Relaxed structures: Cu2SnS3

The Cu and Sn atoms of Cu2SnS3 were arranged in different patterns on the sites that they share. All patterns used one cell of 12 atoms with 6 of these sites, and the atoms and the lattice relaxed.

Cu2SnS3 (started in Cm), Imm2 order, relaxed in PBE (GPAW):
{"group": "Imm2", "cell": {"a": 3.926, "b": 11.624, "c": 5.442}, "sites": [["Cu", "4d", 0, 0.1711, 0.9484], ["S", "2a", 0, 0, 0.1808], ["S", "4d", 0, 0.3236, 0.2227], ["Sn", "2b", 0, 0.5, 0.9782]]}

Cu2SnS3 (Cm), Cm order, relaxed in PBE (GPAW):
{"group": "Cm", "cell": {"a": 6.75, "b": 11.672, "c": 6.727, "beta": 109.37}, "sites": [["Cu", "2a", 0.394, 0, 0.9626], ["Cu", "2a", 0.4147, 0.5, 0.5011], ["Cu", "4b", 0.4005, 0.1611, 0.501], ["S", "2a", 0.2615, 0.5, 0.1249], ["S", "2a", 0.2719, 0, 0.6036], ["S", "4b", 0.2616, 0.3333, 0.5698], ["S", "4b", 0.2909, 0.1567, 0.1264], ["Sn", "4b", 0.3922, 0.3331, 0.9573]]}
